Computed properties of NbRuCo (Imma)

The starting structure is that of NbCo2 (Fd-3m), with 1/2 of the Co replaced by Ru in one ordered arrangement.

Method
We optimised the atoms and lattice with plane-wave PBEsol, keeping the symmetry. For comparison we relaxed it with the machine-learned potential PET-OMat-S.

Computing times, on virtual CPUs of a shared Intel Xeon (Granite Rapids) server
Method | k-points | One run
PBEsol | 11×11×11 | 3.2 min on 1 CPU
r2SCAN | 11×11×11 | 2 min on 1 CPU
PET-OMat-S | n/a | under 1 s on 1 CPU
One run is the wall time to compute the 6-atom cell from scratch, at fixed geometry with those k-points, plus any analysis of its bands, orbitals and charges, which differs between methods.

A machine-learned potential finds that this structure, once disturbed, distorts and gains at least 17 meV per atom. The density of states is a broadened average over interpolated bands, and can be 20% or more from the value at the Fermi level itself. The properties listed below are for a state with no moment on Co.

Structure
The crystal is orthorhombic (Imma). Its primitive cell in extended XYZ format, in Å:
6
Lattice="-3.4494 2.4905 -2.3949 -3.4494 -2.4905 2.3949 3.4494 2.4905 2.3949" pbc="T T T"
Co -1.725 -1.245 1.197
Co 1.725 1.245 1.197
Nb -2.616 1.245 2.395
Nb -0.834 1.245 0
Ru 0 0 2.395
Ru -3.449 0 0

Properties
Formation energy (eV/atom): PBEsol gives −0.122, PET-OMat-S gives −0.093
Volume per atom (Å³): PBEsol gives 13.72, PET-OMat-S gives 14.21
Bulk modulus (GPa): PBEsol gives 270, PET-OMat-S gives 232
Density of states at E_F (states/eV per atom): PBEsol gives 1.35
Shear modulus (GPa): PBEsol gives 112, PET-OMat-S gives 81
Highest phonon at Γ (cm⁻¹): PBEsol gives 342, PET-OMat-S gives 323

It has no band gap in PBEsol, and the states at the Fermi level are mainly Co d, Nb d and Ru d.

Stability
At 0 K, PBEsol finds it unstable, with imaginary vibration at the zone centre (down to 120i cm⁻¹).